Relaxed structures: Sr3O2S

In Sr3O2S, every S atom was replaced by Se or Te. Each began in the structure of Sr3O2S, and the atoms and the lattice relaxed within its symmetry.

Sr3O2S (P-3m1), relaxed in WC (GPAW):
{"group": "P-3m1", "cell": {"a": 3.81, "c": 9.456}, "sites": [["O", "2d", "1/3", "2/3", 0.8485], ["S", "1b", 0, 0, 0.5], ["Sr", "1a", 0, 0, 0], ["Sr", "2d", "1/3", "2/3", 0.303]]}

Sr3O2Se (P-3m1), relaxed in WC (GPAW):
{"group": "P-3m1", "cell": {"a": 3.853, "c": 9.63}, "sites": [["O", "2d", "1/3", "2/3", 0.8525], ["Se", "1b", 0, 0, 0.5], ["Sr", "1a", 0, 0, 0], ["Sr", "2d", "1/3", "2/3", 0.295]]}

Sr3O2Te (P-3m1), relaxed in PBEsol (VASP):
{"group": "P-3m1", "cell": {"a": 3.923, "c": 9.982}, "sites": [["O", "2d", "1/3", "2/3", 0.8595], ["Sr", "1a", 0, 0, 0], ["Sr", "2d", "1/3", "2/3", 0.2805], ["Te", "1b", 0, 0, 0.5]]}

Sr3O2Te (P-3m1), relaxed in WC (GPAW):
{"group": "P-3m1", "cell": {"a": 3.923, "c": 9.982}, "sites": [["O", "2d", "1/3", "2/3", 0.8597], ["Sr", "1a", 0, 0, 0], ["Sr", "2d", "1/3", "2/3", 0.2803], ["Te", "1b", 0, 0, 0.5]]}

Sr3O2Se (P-3m1), held on the lattice of Sr3O2S, relaxed in PBEsol (VASP):
{"group": "P-3m1", "cell": {"a": 3.81, "c": 9.454}, "sites": [["O", "2d", "1/3", "2/3", 0.8528], ["Se", "1b", 0, 0, 0.5], ["Sr", "1a", 0, 0, 0], ["Sr", "2d", "1/3", "2/3", 0.2942]]}

Sr3O2Se (P-3m1), held on the lattice of Sr3O2S, relaxed in WC (GPAW):
{"group": "P-3m1", "cell": {"a": 3.81, "c": 9.456}, "sites": [["O", "2d", "1/3", "2/3", 0.8529], ["Se", "1b", 0, 0, 0.5], ["Sr", "1a", 0, 0, 0], ["Sr", "2d", "1/3", "2/3", 0.294]]}
